Crystal record: MgGaScO4 (Imma)

MgGaScO4 was modelled from MgGaAlO4 (Imma; itself made from MgGa2O4 by substitution) by replacing Al by Sc.

Structure relaxed by PBEsol in the program VASP. Relaxed separately: the machine-learned potential MACE-MPA-0+D3(BJ).

Computing times, on virtual CPUs of a shared server
Method | k-points | One run
PBEsol (VASP) | 6×6×6 | 3.8 min on 4 CPUs
MACE-MPA-0+D3(BJ) | n/a | under 1 s on 1 CPU
One run is the wall time to compute the 14-atom cell from scratch, at fixed geometry with those k-points, plus any analysis of its bands, orbitals and charges, which differs between methods.

Orthorhombic, Imma (No. 74), with a = 5.996 Å, b = 6.124 Å, c = 8.524 Å
O 8h (0, 0.026, 0.253), 8i (0.266, 1/4, 0.014)
Mg 4e (0, 3/4, 0.121)
Sc 4b (0, 0, 1/2)
Ga 4c (1/4, 1/4, 1/4)

Mg has 4 O at 1.97 to 2.03 Å; Sc has 6 O at 2.08 to 2.12 Å; Ga has 6 O at 2.02 to 2.03 Å.

Band gap (eV): PBEsol gives 3.34
Formation energy (eV/atom): PBEsol gives −2.780, MACE-MPA-0+D3(BJ) gives −2.908
Volume per atom (Å³): PBEsol gives 11.18, MACE-MPA-0+D3(BJ) gives 11.30
Bulk modulus (GPa): MACE-MPA-0+D3(BJ) gives 164
Harmonic-mean electron mass (m_e): PBEsol gives 0.343

In PBEsol the gap is direct; the valence edge is mainly O p; the conduction edge is mainly Ga s and O s.

A sample of this composition has been made, with a cell that fits R-3m (quoted by Murat et al., 2011).

At 0 K, MACE-MPA-0+D3(BJ) finds no imaginary vibration at the zone centre.